Crystal record: TeSbBr (P-6m2)

This crystal was built from WPBr (P-6m2; itself made from WSe2 by substitution) by replacing P by Sb, then replacing W by Te.

Method
The geometry is from rev-vdW-DF2 (VASP, 450 eV cutoff) under symmetry constraints.

Computing times, on virtual CPUs of a shared server
Method | k-points | One run
rev-vdW-DF2 (VASP) | 12×12×2 | not given
r2SCAN (GPAW) | 12×12×2 | 6.3 min on 4 CPUs
One run is the wall time to compute the 6-atom cell from scratch, at fixed geometry with those k-points, plus any analysis of its bands, orbitals and charges, which differs between methods.

An atom moved by 1.0 Å as the cell relaxed, so its bonds may not be those that it was built with. A machine-learned potential finds that this structure, once disturbed, distorts and gains at least 341 meV per atom. The density of states is a broadened average over interpolated bands, and can be 20% or more from the value at the Fermi level itself. The formation energy's elemental references include the Br2 molecule.

Structure
The crystal is hexagonal (P-6m2). Its primitive cell in fractional coordinates:
a, b, c = 3.728, 3.728, 14.481 Å; α, β, γ = 90°, 90°, 120°
Sb 0.3333 0.6667 0.1552
Sb 0.3333 0.6667 0.8448
Br 0 0 0.6962
Br 0 0 0.3038
Te 0.3333 0.6667 0.5
Te 0 0 0

Properties
Formation energy (eV/atom): rev-vdW-DF2 gives −0.019
Volume per atom (Å³): rev-vdW-DF2 gives 29.04
Density of states at E_F (states/eV per atom): rev-vdW-DF2 gives 0.68

It has no band gap in rev-vdW-DF2, and the states at the Fermi level are mainly Te p and Sb p.